Relaxed structures: CaIn

A uniaxial stress strained CaIn along [111]. Positive strain is tensile. The atoms and the rest of the lattice relaxed, so that the only stress is the imposed one.

CaIn (Pm-3m), unstable to distortion according to a learned potential, relaxed in PW91 (SIESTA):
{"group": "Pm-3m", "cell": {"a": 3.88}, "sites": [["Ca", "1a", 0, 0, 0], ["In", "1b", 0.5, 0.5, 0.5]]}

CaIn (Pm-3m), -2% uniaxial strain along [111], relaxed in r2SCAN (VASP):
{"group": "R-3m", "cell": {"a": 5.454, "c": 6.53}, "sites": [["Ca", "3a", 0, 0, 0], ["In", "3b", 0, 0, 0.5]]}

CaIn (Pm-3m), -2% uniaxial strain along [111], relaxed in PBE (VASP):
{"group": "R-3m", "cell": {"a": 5.487, "c": 6.569}, "sites": [["Ca", "3a", 0, 0, 0], ["In", "3b", 0, 0, 0.5]]}

CaIn (Pm-3m), -2% uniaxial strain along [111], relaxed in PW91 (SIESTA):
{"group": "R-3m", "cell": {"a": 5.502, "c": 6.587}, "sites": [["Ca", "3a", 0, 0, 0], ["In", "3b", 0, 0, 0.5]]}

CaIn (Pm-3m), -1% uniaxial strain along [111], relaxed in r2SCAN (VASP):
{"group": "R-3m", "cell": {"a": 5.447, "c": 6.597}, "sites": [["Ca", "3a", 0, 0, 0], ["In", "3b", 0, 0, 0.5]]}

CaIn (Pm-3m), -1% uniaxial strain along [111], relaxed in PBE (VASP):
{"group": "R-3m", "cell": {"a": 5.48, "c": 6.636}, "sites": [["Ca", "3a", 0, 0, 0], ["In", "3b", 0, 0, 0.5]]}

CaIn (Pm-3m), -1% uniaxial strain along [111], relaxed in PW91 (SIESTA):
{"group": "R-3m", "cell": {"a": 5.495, "c": 6.654}, "sites": [["Ca", "3a", 0, 0, 0], ["In", "3b", 0, 0, 0.5]]}

CaIn (Pm-3m), +1% uniaxial strain along [111], relaxed in r2SCAN (VASP):
{"group": "R-3m", "cell": {"a": 5.434, "c": 6.73}, "sites": [["Ca", "3a", 0, 0, 0], ["In", "3b", 0, 0, 0.5]]}

CaIn (Pm-3m), +1% uniaxial strain along [111], relaxed in PBE (VASP):
{"group": "R-3m", "cell": {"a": 5.466, "c": 6.77}, "sites": [["Ca", "3a", 0, 0, 0], ["In", "3b", 0, 0, 0.5]]}

CaIn (Pm-3m), +1% uniaxial strain along [111], relaxed in PW91 (SIESTA):
{"group": "R-3m", "cell": {"a": 5.48, "c": 6.788}, "sites": [["Ca", "3a", 0, 0, 0], ["In", "3b", 0, 0, 0.5]]}

CaIn (Pm-3m), +2% uniaxial strain along [111], relaxed in r2SCAN (VASP):
{"group": "R-3m", "cell": {"a": 5.427, "c": 6.797}, "sites": [["Ca", "3a", 0, 0, 0], ["In", "3b", 0, 0, 0.5]]}

CaIn (Pm-3m), +2% uniaxial strain along [111], relaxed in PBE (VASP):
{"group": "R-3m", "cell": {"a": 5.459, "c": 6.837}, "sites": [["Ca", "3a", 0, 0, 0], ["In", "3b", 0, 0, 0.5]]}

CaIn (Pm-3m), +2% uniaxial strain along [111], relaxed in PW91 (SIESTA):
{"group": "R-3m", "cell": {"a": 5.472, "c": 6.855}, "sites": [["Ca", "3a", 0, 0, 0], ["In", "3b", 0, 0, 0.5]]}

CaIn (Pm-3m), +2% uniaxial strain along [111], other dimensions held, relaxed in r2SCAN (VASP):
{"group": "R-3m", "cell": {"a": 5.441, "c": 6.797}, "sites": [["Ca", "3a", 0, 0, 0], ["In", "3b", 0, 0, 0.5]]}

CaIn (Pm-3m), +2% uniaxial strain along [111], other dimensions held, relaxed in PBE (VASP):
{"group": "R-3m", "cell": {"a": 5.473, "c": 6.837}, "sites": [["Ca", "3a", 0, 0, 0], ["In", "3b", 0, 0, 0.5]]}

CaIn (Pm-3m), +2% uniaxial strain along [111], other dimensions held, relaxed in PW91 (SIESTA):
{"group": "R-3m", "cell": {"a": 5.488, "c": 6.855}, "sites": [["Ca", "3a", 0, 0, 0], ["In", "3b", 0, 0, 0.5]]}
